Relaxed structures: Nb2Ni

The Nb and Ni atoms of Nb2Ni were arranged in different patterns on the sites that they share. All patterns used one cell of 6 atoms, and the atoms and the lattice relaxed.

Nb2Ni (Fmmm), Fmmm order, relaxed in optPBE-vdW (VASP):
{"group": "Fmmm", "cell": {"a": 3.573, "b": 4.231, "c": 12.461}, "sites": [["Nb", "8i", 0, 0, 0.3449], ["Ni", "4a", 0, 0, 0]]}

Nb2Ni (Fmmm), Fmmm order, relaxed in r2SCAN+rVV10 (our DFT code):
{"group": "Fmmm", "cell": {"a": 3.549, "b": 4.177, "c": 12.35}, "sites": [["Nb", "8i", 0, 0, 0.3459], ["Ni", "4a", 0, 0, 0]]}

Nb2Ni (Cmmm), Cmmm order, unstable to distortion according to a learned potential, relaxed in PBEsol (our DFT code):
{"group": "Cmmm", "cell": {"a": 4.215, "b": 12.613, "c": 3.42}, "sites": [["Nb", "2a", 0, 0, 0], ["Nb", "2c", 0, 0.5, 0.5], ["Nb", "4j", 0, 0.1723, 0.5], ["Ni", "4i", 0, 0.3237, 0]]}

Nb2Ni (Cmmm), Cmmm order, unstable to distortion according to a learned potential, relaxed in optPBE-vdW (VASP):
{"group": "Cmmm", "cell": {"a": 4.297, "b": 12.815, "c": 3.441}, "sites": [["Nb", "2a", 0, 0, 0], ["Nb", "2c", 0, 0.5, 0.5], ["Nb", "4j", 0, 0.1719, 0.5], ["Ni", "4i", 0, 0.3244, 0]]}

Nb2Ni (Cmmm), Cmmm order, unstable to distortion according to a learned potential, relaxed in r2SCAN+rVV10 (our DFT code):
{"group": "Cmmm", "cell": {"a": 4.222, "b": 12.658, "c": 3.447}, "sites": [["Nb", "2a", 0, 0, 0], ["Nb", "2c", 0, 0.5, 0.5], ["Nb", "4j", 0, 0.1724, 0.5], ["Ni", "4i", 0, 0.3227, 0]]}
